NbWS4 (C2/m)

The starting structure is that of WS2 (P6_3/mmc), with 1/2 of the W replaced by Nb in one ordered arrangement.

PBE+D3(BJ): plane-wave DFT (VASP), gave the structure
r2SCAN+rVV10: meta-GGA DFT (VASP), relaxed for itself

Computing times, on virtual CPUs of a shared server
Method | k-points | One run
PBE+D3(BJ) (VASP) | 9×6×9 | 3 min on 12 CPUs
r2SCAN+rVV10 (VASP) | 9×6×9 | 8.3 min on 16 CPUs
One run is the wall time to compute the 12-atom cell from scratch, at fixed geometry with those k-points, plus any analysis of its bands, orbitals and charges, which differs between methods.

The density of states is a broadened average over interpolated bands, and can be 20% or more from the value at the Fermi level itself. The orbitals' densities at the program's own Fermi level add up to more than the PBE+D3(BJ) density of states. Two such values in three are over 10% too low, and some by half. The formation energy's elemental references include the S8 molecule.

The crystal is monoclinic (C2/m). Its primitive cell in POSCAR format:
NbWS4
1.0
0 3.2314 0
-1.1616 0 5.4814
11.0922 -1.6157 5.2271
S Nb W
8 2 2
Direct
0.9411 0.3965 0.8821
0.6897 0.9819 0.3795
0.8088 0.5293 0.6177
0.5605 0.1115 0.121
0.4395 0.8885 0.879
0.1912 0.4707 0.3823
0.3103 0.0181 0.6205
0.0589 0.6035 0.1179
0.3749 0.2966 0.7498
0.6251 0.7034 0.2502
0.1251 0.2124 0.2502
0.8749 0.7876 0.7498

Property | Method and value
Formation energy (eV/atom) | PBE+D3(BJ) gives −1.050, r2SCAN+rVV10 gives −1.121
Volume per atom (Å³) | PBE+D3(BJ) gives 18.01, r2SCAN+rVV10 gives 18.86
Density of states within 0.4 eV of E_F (states/eV per atom) | PBE+D3(BJ) gives 0.43, r2SCAN+rVV10 gives 0.39

It has no band gap in PBE+D3(BJ), and the states at the Fermi level are mainly Nb d, W d and S p.